Relaxed structures: Ir2BiAsS2

In Ir2BiAsS2, every Ir atom was replaced by Co or Rh. Each began in the structure of Ir2BiAsS2, and the atoms and the lattice relaxed within its symmetry.

Co2BiAsS2 (P21), relaxed in PBEsol:
{"group": "P2_1", "cell": {"a": 5.695, "b": 5.704, "c": 5.719, "beta": 91.73}, "sites": [["As", "2a", 0.1228, 0.6268, 0.6232], ["Bi", "2a", 0.3642, 0.3695, 0.1165], ["Co", "2a", 0.0294, 0.0167, 0.7516], ["Co", "2a", 0.4932, 0.9789, 0.2859], ["S", "2a", 0.1207, 0.8804, 0.1418], ["S", "2a", 0.3736, 0.1276, 0.6169]]}

Co2BiAsS2 (P21), relaxed in r2SCAN:
{"group": "P2_1", "cell": {"a": 5.762, "b": 5.772, "c": 5.802, "beta": 91.09}, "sites": [["As", "2a", 0.1207, 0.6236, 0.6253], ["Bi", "2a", 0.3669, 0.3711, 0.1194], ["Co", "2a", 0.0256, 0.0138, 0.7457], ["Co", "2a", 0.4972, 0.9823, 0.2829], ["S", "2a", 0.118, 0.8831, 0.1452], ["S", "2a", 0.3766, 0.1262, 0.6189]]}

Rh2BiAsS2 (P21), relaxed in PBEsol:
{"group": "P2_1", "cell": {"a": 5.945, "b": 5.948, "c": 5.969, "beta": 92.16}, "sites": [["As", "2a", 0.1167, 0.621, 0.6292], ["Bi", "2a", 0.3696, 0.3757, 0.1216], ["Rh", "2a", 0.0235, 0.0113, 0.7483], ["Rh", "2a", 0.4977, 0.9842, 0.2787], ["S", "2a", 0.1142, 0.8863, 0.1463], ["S", "2a", 0.3788, 0.1216, 0.6222]]}

Rh2BiAsS2 (P21), relaxed in r2SCAN:
{"group": "P2_1", "cell": {"a": 5.998, "b": 6.003, "c": 6.035, "beta": 91.74}, "sites": [["As", "2a", 0.1149, 0.6186, 0.6304], ["Bi", "2a", 0.3717, 0.3769, 0.1239], ["Rh", "2a", 0.0202, 0.0084, 0.7433], ["Rh", "2a", 0.4984, 0.4873, 0.7238], ["S", "2a", 0.113, 0.8877, 0.1482], ["S", "2a", 0.3805, 0.1211, 0.6229]]}

Co2BiAsS2 (P21), held on the lattice of Ir2BiAsS2, relaxed in HSE06:
{"group": "P2_1", "cell": {"a": 5.969, "b": 5.97, "c": 5.999, "beta": 91.84}, "sites": [["As", "2a", 0.1173, 0.6193, 0.6279], ["Bi", "2a", 0.3699, 0.3741, 0.1229], ["Co", "2a", 0.0212, 0.0121, 0.7401], ["Co", "2a", 0.4989, 0.9847, 0.2805], ["S", "2a", 0.1124, 0.8864, 0.1541], ["S", "2a", 0.3785, 0.1234, 0.6204]]}

Co2BiAsS2 (P21), held on the lattice of Ir2BiAsS2, relaxed in PBEsol:
{"group": "P2_1", "cell": {"a": 5.961, "b": 5.96, "c": 5.986, "beta": 92.24}, "sites": [["As", "2a", 0.1199, 0.1249, 0.1242], ["Bi", "2a", 0.365, 0.8713, 0.6193], ["Co", "2a", 0.0261, 0.5176, 0.2392], ["Co", "2a", 0.4976, 0.4798, 0.7878], ["S", "2a", 0.1199, 0.38, 0.6538], ["S", "2a", 0.3752, 0.6263, 0.1176]]}

Co2BiAsS2 (P21), held on the lattice of Ir2BiAsS2, relaxed in r2SCAN:
{"group": "P2_1", "cell": {"a": 6.004, "b": 6.004, "c": 6.039, "beta": 91.92}, "sites": [["As", "2a", 0.1176, 0.6209, 0.6271], ["Bi", "2a", 0.3682, 0.3732, 0.1223], ["Co", "2a", 0.0213, 0.0139, 0.7348], ["Co", "2a", 0.4985, 0.4841, 0.7167], ["S", "2a", 0.1156, 0.8831, 0.1565], ["S", "2a", 0.378, 0.1248, 0.6196]]}
